Tetragonal CaYFe2O5 from first principles

This crystal was modelled from BaYFe2O5 (P4/mmm) by replacing Ba by Ca.

Method
Structure relaxed by r2SCAN in our DFT code. Relaxed separately: the hybrid HSE06 (our DFT code), PBEsol (our DFT code) and the machine-learned potential PET-OMat-S.

Computing times, on virtual CPUs of a shared AMD EPYC server
Method | k-points | One run
r2SCAN (our DFT code) | 8×8×4 | 68 s on 1 CPU
r2SCAN (VASP) | 8×8×4 | not given
PBEsol (our DFT code) | 8×8×4 | 41 s on 1 CPU
OFR2 (VASP) | 8×8×4 | not given
HSE12s (our DFT code) | 8×8×4 | 82 s on 6 CPUs
HSE06 (our DFT code) | 8×8×4 | 74 s on 6 CPUs
PET-OMat-S | n/a | under 1 s on 1 CPU
PBEsol+DMFT (w2dynamics) | 10×10×6 | not given
One run is the wall time to compute the 9-atom cell from scratch, at fixed geometry with those k-points, plus any analysis of its bands, orbitals and charges, which differs between methods. DMFT's k-points and times are for primitive cells, which can have fewer atoms, and one run covers its bands and all the iterations of its loop.

A machine-learned potential finds that this structure, once disturbed, distorts and gains at least 79 meV per atom. r2SCAN tends to overstate a metal's moments. HSE06 tends to make a metal's bands too wide and its moments too large, so a GGA is often nearer to measurement. The density of states is a broadened average over interpolated bands, and can be 20% or more from the value at the Fermi level itself. Bulk CaYFe2O5 was computed with parallel spins. At its relaxed geometry under PBEsol, the lower of two antiparallel starts ends within 15 meV per magnetic atom, so the true order is left open. That test may not hold for r2SCAN, which finds much larger moments.

Structure
Tetragonal, P4/mmm (No. 123), with a = 3.849 Å, c = 7.249 Å
O 1c (1/2, 1/2, 0), 4i (0, 1/2, 0.302)
Fe 2h (1/2, 1/2, 0.272)
Y 1b (0, 0, 1/2)
Ca 1a (0, 0, 0)

Properties
Property | r2SCAN | HSE06 | PBEsol | PET-OMat-S
Formation energy (eV/atom) | −2.448 | −2.401 | −2.231 | n/a
Spin moment per atom (μB) | 0.94 | 1.00 | 0.71 | n/a
Volume per atom (Å³) | 11.93 | 12.15 | 11.11 | 12.60
Bulk modulus (GPa) | n/a | 149 | 130 | 122
Density of states at E_F (states/eV per atom) | 0.24 | 0.02 | 0.43 | n/a
Shear modulus (GPa) | n/a | 62 | 64 | 47

It has no band gap in r2SCAN, and the states at the Fermi level are mainly Fe d. It has none in HSE12s or HSE06 either. Dynamical mean-field theory (PBEsol+DMFT in w2dynamics; U = 7.2 eV and J = 0.82 eV on Fe d; a static U of 8 eV on O p) describes the paramagnet at 600 K. Such results depend on U and J, and some true Mott insulators stay metals. The paramagnet is a bad metal, in which d electrons of Fe scatter too strongly to form quasiparticles, so it has no mass enhancement. It has unscreened d moments of up to 4.1 μB.

Stability
At 0 K, PBEsol finds it unstable, with imaginary vibration at the zone centre (down to 78i cm⁻¹).